Relaxed structures: VCu5Al2

One point defect at a time was put into VCu5Al2: Al vacancy (site 2 of 2); V vacancy; Al-on-Cu antisite (next to 4 Al, 2 Cu and 2 V). The perfect cell has 32 atoms. Its lattice was held, and the atoms relaxed.

VCu5Al2 (Pmmm), spin-polarized, relaxed in r2SCAN:
{"group": "Pmmm", "cell": {"a": 4.138, "b": 4.138, "c": 5.891}, "sites": [["Al", "1c", 0, 0, 0.5], ["Al", "1f", 0.5, 0.5, 0], ["Cu", "1h", 0.5, 0.5, 0.5], ["Cu", "2r", 0, 0.5, 0.2562], ["Cu", "2s", 0.5, 0, 0.2566], ["V", "1a", 0, 0, 0]]}

VCu5Al2 (started in Pmmm), spin-polarized, relaxed in PBEsol:
{"group": "P4/mmm", "cell": {"a": 4.145, "c": 5.758}, "sites": [["Al", "1b", 0, 0, 0.5], ["Al", "1c", 0.5, 0.5, 0], ["Cu", "1d", 0.5, 0.5, 0.5], ["Cu", "4i", 0, 0.5, 0.2505], ["V", "1a", 0, 0, 0]]}

A neutral Al vacancy (site 2 of 2) in VCu5Al2 (Pmmm), 32-atom cell, spin-polarized, relaxed in r2SCAN:
{"group": "Cmmm", "cell": {"a": 8.275, "b": 11.782, "c": 8.275}, "sites": [["Al", "2b", 0, 0.5, 0], ["Al", "2c", 0, 0.5, 0.5], ["Al", "2d", 0, 0, 0.5], ["Al", "8m", 0.25, 0.25, 0.2384], ["Cu", "4i", 0, 0.2602, 0], ["Cu", "4j", 0, 0.233, 0.5], ["Cu", "8n", 0, 0.1184, 0.2305], ["Cu", "8n", 0, 0.3672, 0.2593], ["Cu", "8p", 0.2302, 0.114, 0], ["Cu", "8q", 0.2377, 0.3641, 0.5], ["V", "8o", 0.2432, 0.5, 0.2591]]}

A neutral Al vacancy (site 2 of 2) in VCu5Al2 (Pmmm), 32-atom cell, spin-polarized, relaxed in PBEsol:
{"group": "Cmmm", "cell": {"a": 8.291, "b": 11.516, "c": 8.291}, "sites": [["Al", "2b", 0, 0.5, 0], ["Al", "2c", 0, 0.5, 0.5], ["Al", "2d", 0, 0, 0.5], ["Al", "8m", 0.25, 0.25, 0.2385], ["Cu", "4i", 0, 0.2624, 0], ["Cu", "4j", 0, 0.2329, 0.5], ["Cu", "8n", 0, 0.1148, 0.2266], ["Cu", "8n", 0, 0.3708, 0.2593], ["Cu", "8p", 0.2261, 0.1114, 0], ["Cu", "8q", 0.2382, 0.3677, 0.5], ["V", "8o", 0.2442, 0.5, 0.2573]]}

A neutral V vacancy in VCu5Al2 (Pmmm), 32-atom cell, spin-polarized, relaxed in r2SCAN:
{"group": "Cmmm", "cell": {"a": 8.275, "b": 11.782, "c": 8.275}, "sites": [["Al", "4i", 0, 0.2584, 0], ["Al", "4j", 0, 0.2445, 0.5], ["Al", "8o", 0.2473, 0.5, 0.2552], ["Cu", "8m", 0.25, 0.25, 0.2411], ["Cu", "8n", 0, 0.1209, 0.2339], ["Cu", "8n", 0, 0.3708, 0.2535], ["Cu", "8p", 0.232, 0.1168, 0], ["Cu", "8q", 0.2468, 0.3675, 0.5], ["V", "2b", 0, 0.5, 0], ["V", "2c", 0, 0.5, 0.5], ["V", "2d", 0, 0, 0.5]]}

A neutral V vacancy in VCu5Al2 (Pmmm), 32-atom cell, spin-polarized, relaxed in PBEsol (doubtful):
{"group": "Cmmm", "cell": {"a": 8.291, "b": 11.516, "c": 8.291}, "sites": [["Al", "4i", 0, 0.2614, 0], ["Al", "4j", 0, 0.2432, 0.5], ["Al", "8o", 0.2473, 0.5, 0.2544], ["Cu", "8m", 0.25, 0.25, 0.2414], ["Cu", "8n", 0, 0.1188, 0.2322], ["Cu", "8n", 0, 0.3731, 0.2548], ["Cu", "8p", 0.2294, 0.1154, 0], ["Cu", "8q", 0.2458, 0.37, 0.5], ["V", "2b", 0, 0.5, 0], ["V", "2c", 0, 0.5, 0.5], ["V", "2d", 0, 0, 0.5]]}

A neutral Al-on-Cu antisite (next to 4 Al, 2 Cu and 2 V) in VCu5Al2 (Pmmm), 32-atom cell, spin-polarized, relaxed in r2SCAN:
32
Lattice="-4.1377 0 -5.8909 -4.1377 0 5.8909 0 8.2754 0" pbc="T T T"
V -4.138 4.177 -5.885
V -4.138 8.236 -5.885
Cu -4.138 2.069 -4.412
Cu -4.138 6.207 -4.35
Al -4.138 0.018 -2.95
Al -4.138 4.119 -2.95
Cu -6.151 6.207 -2.891
Cu -2.125 6.207 -2.891
Cu -6.203 0.037 -1.513
Cu -2.073 0.037 -1.513
Cu -4.138 2.069 -1.498
Cu -6.203 4.101 -1.512
Cu -2.073 4.101 -1.512
Cu -4.138 6.207 -1.498
Al -6.269 6.207 -0.076
Al -2.007 6.207 -0.076
Al -6.201 2.069 0.023
Al -2.075 2.069 0.023
V -4.138 4.173 -0.013
V -4.138 8.24 -0.013
Cu -4.138 2.069 1.424
Cu -6.188 4.186 1.511
Cu -2.088 4.186 1.511
Cu -6.188 8.227 1.511
Cu -2.088 8.227 1.511
Al -4.138 6.207 1.617
Cu -6.191 2.069 2.905
Cu -2.085 2.069 2.905
Al -4.138 0.149 2.983
Al -4.138 3.989 2.983
Cu -4.138 6.207 4.259
Cu -4.138 2.069 4.49

A neutral Al-on-Cu antisite (next to 4 Al, 2 Cu and 2 V) in VCu5Al2 (Pmmm), 32-atom cell, spin-polarized, relaxed in PBEsol:
32
Lattice="-4.1454 0 -5.7581 -4.1454 0 5.7581 0 8.2908 0" pbc="T T T"
V -4.145 4.176 -5.752
V -4.145 8.26 -5.752
Cu -4.145 2.072 -4.328
Cu -4.145 6.218 -4.288
Al -4.145 0.016 -2.884
Al -4.145 4.129 -2.884
Cu -6.152 6.218 -2.828
Cu -2.138 6.218 -2.828
Cu -6.215 0.032 -1.443
Cu -2.075 0.032 -1.443
Cu -4.145 2.072 -1.44
Cu -6.215 4.114 -1.443
Cu -2.075 4.114 -1.443
Cu -4.145 6.218 -1.419
Al -6.291 6.218 -0.079
Al -2 6.218 -0.079
Al -6.215 2.073 0.021
Al -2.076 2.073 0.021
V -4.145 4.178 -0.01
V -4.145 8.257 -0.01
Cu -4.145 2.072 1.363
Cu -6.205 4.189 1.439
Cu -2.086 4.189 1.439
Cu -6.205 8.248 1.439
Cu -2.086 8.248 1.439
Al -4.145 6.218 1.556
Cu -6.2 2.073 2.846
Cu -2.091 2.073 2.846
Al -4.145 0.146 2.918
Al -4.145 3.999 2.918
Cu -4.145 6.218 4.172
Cu -4.145 2.072 4.418
